Relaxed structures: CaV2O6

In CaV2O6, one O atom in 18 (site 3 of 3) was replaced by C or Ge. All runs used one cell of 27 atoms, in which the atoms and the lattice relaxed.

C substituting for O (site 3 of 3) in CaV2O6 (C2/m), 1 in 18, spin-polarized, relaxed in r2SCAN (our DFT code):
27
Lattice="1.6892 0 -6.9693 5.0817 -5.4546 0.0481 -5.0817 -5.4546 -0.0481" pbc="T T T"
Ca 1.787 -7.29 -6.875
Ca 1.787 -3.619 -6.875
O 2.953 -9.114 -6.077
O 2.953 -1.796 -6.077
O 2.971 -5.455 -6.043
O 0.343 -7.32 -5.052
O 0.343 -3.59 -5.052
O 5.445 -5.455 -5.023
V -1.24 -7.273 -4.699
V -1.24 -3.636 -4.699
V 3.868 -5.455 -4.626
O -1.488 -5.455 -4.272
O 3.54 -7.269 -4.174
O 3.54 -3.64 -4.174
O -1.951 -7.269 -2.833
O -1.951 -3.641 -2.833
O 3.283 -5.455 -2.725
V -2.365 -5.455 -2.491
V 2.969 -7.271 -2.26
V 2.969 -3.638 -2.26
O -3.936 -5.455 -2.06
O 1.408 -7.211 -1.823
O 1.408 -3.698 -1.823
O -1.163 -9.033 -0.925
C -1.423 -5.455 -0.868
O -1.163 -1.876 -0.925
Ca 5.082 -5.455 0.023

C substituting for O (site 3 of 3) in CaV2O6 (C2/m), 1 in 18, spin-polarized, relaxed in PBEsol (VASP):
27
Lattice="1.664 0 -7.0007 5.18 -5.4347 0.0905 -5.18 -5.4347 -0.0905" pbc="T T T"
Ca 1.76 -7.26 -6.915
Ca 1.76 -3.61 -6.915
O 2.877 -9.079 -6.06
O 2.877 -1.791 -6.06
O 2.896 -5.435 -6.021
O 0.221 -7.287 -5.185
O 0.221 -3.583 -5.185
O 5.421 -5.435 -5.093
V -1.353 -7.248 -4.758
V -1.353 -3.622 -4.758
V 3.853 -5.435 -4.636
O -1.58 -5.435 -4.319
O 3.551 -7.244 -4.167
O 3.551 -3.625 -4.167
O -1.974 -7.243 -2.853
O -1.974 -3.626 -2.853
O 3.374 -5.435 -2.708
V -2.385 -5.435 -2.507
V 3.063 -7.244 -2.231
V 3.063 -3.626 -2.231
O -3.948 -5.435 -2.016
O 1.507 -7.176 -1.746
O 1.507 -3.693 -1.746
O -1.125 -8.995 -0.962
O -1.125 -1.874 -0.962
C -1.382 -5.435 -0.935
Ca 5.172 -5.435 0.069

C substituting for O (site 3 of 3) in CaV2O6 (C2/m), 1 in 18, spin-polarized, relaxed in HSE06 (our DFT code):
27
Lattice="1.5735 0 -7.0146 5.3824 -5.4474 0.2057 -5.3824 -5.4474 -0.2057" pbc="T T T"
Ca 1.668 -7.281 -6.922
Ca 1.668 -3.614 -6.922
O 2.699 -9.092 -5.933
O 2.699 -5.447 -5.875
O 2.699 -1.803 -5.933
O -0.113 -7.304 -5.389
O -0.113 -3.591 -5.389
O 5.276 -5.447 -5.189
V -1.625 -7.27 -4.852
V -1.625 -3.625 -4.852
V 3.777 -5.447 -4.608
O -1.826 -5.447 -4.406
O 3.531 -7.259 -4.118
O 3.531 -3.636 -4.118
O -2.034 -7.258 -2.916
O -2.034 -3.637 -2.916
O 3.513 -5.447 -2.652
V -2.402 -5.447 -2.537
V 3.246 -7.265 -2.157
V 3.246 -3.63 -2.157
O -3.902 -5.447 -1.944
O 1.758 -7.207 -1.559
O 1.758 -3.688 -1.559
O -1.045 -9.015 -1.109
C -1.259 -5.447 -1.067
O -1.045 -1.88 -1.109
Ca 5.364 -5.447 0.189

Ge substituting for O (site 3 of 3) in CaV2O6 (C2/m), 1 in 18, spin-polarized, relaxed in r2SCAN (our DFT code) (doubtful):
27
Lattice="1.8036 0 -6.3339 5.4983 -5.8016 0.0415 -5.4983 -5.8016 -0.0415" pbc="T T T"
Ca 2.185 -8.122 -6.149
Ca 2.185 -3.481 -6.149
Ge 0.452 -5.802 -5.882
O 2.295 -5.802 -5.643
O 2.824 -10.087 -5.326
O 2.824 -1.516 -5.326
O 5.27 -5.802 -5.13
O 0.185 -7.394 -5.047
O 0.185 -4.209 -5.047
V 3.823 -5.802 -4.414
V -1.493 -7.604 -4.234
V -1.493 -3.999 -4.234
O 3.618 -7.806 -4.058
O 3.618 -3.798 -4.058
O -1.319 -5.802 -3.627
O 3.675 -5.802 -2.518
O -1.973 -7.756 -2.411
O -1.973 -3.848 -2.411
V 3.366 -7.759 -2.142
V 3.366 -3.844 -2.142
V -2.284 -5.802 -2.014
O -3.884 -5.802 -1.793
O 1.864 -7.676 -1.513
O 1.864 -3.928 -1.513
O -0.965 -9.606 -0.978
O -0.965 -1.997 -0.978
Ca 5.301 -5.802 -0.23

Ge substituting for O (site 3 of 3) in CaV2O6 (C2/m), 1 in 18, spin-polarized, relaxed in PBEsol (VASP):
27
Lattice="1.7863 0 -6.3683 5.4843 -5.7458 0.0529 -5.4843 -5.7458 -0.0529" pbc="T T T"
Ca 2.188 -8.057 -6.192
Ca 2.188 -3.435 -6.192
Ge 0.406 -5.746 -5.944
O 2.255 -5.746 -5.659
O 2.775 -10.007 -5.313
O 2.775 -1.485 -5.313
O 5.204 -5.746 -5.187
O 0.139 -7.355 -5.101
O 0.139 -4.137 -5.101
V 3.765 -5.746 -4.438
V -1.499 -7.553 -4.257
V -1.499 -3.938 -4.257
O 3.61 -7.734 -4.091
O 3.61 -3.757 -4.091
O -1.315 -5.746 -3.67
O 3.667 -5.746 -2.554
O -1.949 -7.657 -2.42
O -1.949 -3.834 -2.42
V 3.368 -7.693 -2.148
V 3.368 -3.799 -2.148
V -2.248 -5.746 -2.031
O -3.844 -5.746 -1.735
O 1.856 -7.609 -1.512
O 1.856 -3.882 -1.512
O -0.932 -9.509 -0.991
O -0.932 -1.983 -0.991
Ca 5.276 -5.746 -0.206

Ge substituting for O (site 3 of 3) in CaV2O6 (C2/m), 1 in 18, spin-polarized, relaxed in HSE06 (our DFT code):
27
Lattice="1.7627 0 -6.372 5.5125 -5.7971 0.0814 -5.5125 -5.7971 -0.0814" pbc="T T T"
Ca 2.126 -8.114 -6.203
Ca 2.126 -3.481 -6.203
Ge 0.399 -5.797 -5.93
O 2.236 -5.797 -5.652
O 2.741 -10.041 -5.303
O 2.741 -1.554 -5.303
O 0.098 -7.389 -5.123
O 5.2 -5.797 -5.15
O 0.098 -4.205 -5.123
V 3.772 -5.797 -4.423
V -1.564 -7.605 -4.284
V -1.564 -3.989 -4.284
O 3.591 -7.793 -4.049
O 3.591 -3.801 -4.049
O -1.401 -5.797 -3.706
O -1.952 -7.755 -2.453
O 3.646 -5.797 -2.54
O -1.952 -3.839 -2.453
V 3.398 -7.743 -2.139
V 3.398 -3.851 -2.139
V -2.272 -5.797 -2.044
O -3.843 -5.797 -1.746
O 1.929 -7.684 -1.475
O 1.929 -3.91 -1.475
O -0.923 -9.627 -1.06
O -0.923 -1.967 -1.06
Ca 5.328 -5.797 -0.128
